Relaxed structures: CaMgCl4

In CaMgCl4, one Cl atom in 24 (next to 1 Ca and 2 Mg) was replaced by O or Se. All runs used one cell of 36 atoms, in which the atoms and the lattice relaxed.

O substituting for Cl (next to 1 Ca and 2 Mg) in CaMgCl4 (C2/m), 1 in 24, spin-polarized, relaxed in PBE+D3(BJ):
36
Lattice="0.0069 -6.6297 -5.8168 5.738 -3.3209 5.8168 -5.7656 -9.9624 5.8424" pbc="T T T"
Ca 0.017 -6.606 -5.681
Cl -2.014 -12.338 -1.488
Cl 0.064 -8.808 -1.373
Cl 3.714 -8.927 -1.341
Cl 1.786 -5.588 -1.341
Cl -0.08 -2.258 -1.313
Ca -2.108 -10.062 -0.067
Mg 1.865 -9.947 0.017
Mg -0.022 -6.679 0.017
Ca 3.842 -6.627 0.039
Mg -3.802 -13.188 0.076
Ca 1.941 -3.32 0.135
O -4.097 -11.211 0.588
Cl -2.009 -14.384 1.437
Cl 3.678 -11.116 1.433
Cl 0.031 -10.972 1.378
Cl -1.827 -7.755 1.378
Cl 1.791 -7.811 1.413
Cl -0.128 -4.524 1.433
Cl 1.705 -12.164 4.328
Cl 0.128 -15.405 4.4
Cl -0.178 -8.948 4.434
Cl 3.958 -8.764 4.441
Cl 2.049 -5.457 4.441
Cl -1.842 -12.116 4.523
Cl -3.754 -8.805 4.523
Ca 1.918 -9.94 5.801
Ca 0.011 -6.636 5.801
Mg 0.075 -13.286 5.893
Mg -1.927 -9.958 5.874
Mg 3.843 -6.626 5.851
Cl 2.051 -7.661 7.232
Cl 0.159 -17.536 7.302
Cl -1.703 -14.312 7.302
Cl -0.063 -11.136 7.254
Cl -3.663 -10.96 7.351

Se substituting for Cl (next to 1 Ca and 2 Mg) in CaMgCl4 (C2/m), 1 in 24, spin-polarized, relaxed in PBE+D3(BJ):
36
Lattice="0.0501 -6.7037 -5.7234 5.7805 -3.3952 5.7234 -5.8425 -10.1058 5.8321" pbc="T T T"
Cl 3.746 -9.009 -1.367
Cl 0.179 -8.874 -1.412
Cl 1.845 -5.717 -1.367
Cl -0.188 -2.353 -1.42
Cl -2.057 -12.518 -1.347
Ca -1.916 -10.083 -0.143
Mg 1.954 -10.077 0.005
Mg 0.024 -6.734 0.005
Ca 1.901 -3.37 -0.045
Ca 0.034 -13.448 0.074
Ca 3.919 -6.714 0.096
Mg -3.767 -13.591 0.176
Cl 3.777 -11.287 1.373
Cl 0.135 -11.08 1.363
Cl 1.839 -7.915 1.398
Cl -1.754 -7.808 1.363
Cl -0.112 -4.551 1.373
Cl -1.961 -14.711 1.503
Se -3.985 -11.278 1.493
Cl 1.685 -12.383 4.376
Cl -1.874 -12.264 4.427
Cl -0.166 -9.073 4.414
Cl -3.784 -8.957 4.427
Cl 3.95 -8.939 4.375
Cl 2.008 -5.575 4.375
Cl 0.193 -15.598 4.623
Mg 3.83 -6.765 5.737
Ca 5.756 -3.43 5.678
Mg -1.963 -10.11 5.803
Ca 1.925 -10.107 5.798
Mg -0.099 -13.327 5.9
Cl 0.139 -17.988 7.233
Cl -1.904 -14.45 7.233
Cl -3.776 -11.157 7.17
Cl -0.165 -11.203 7.227
Cl 2.071 -7.781 7.174
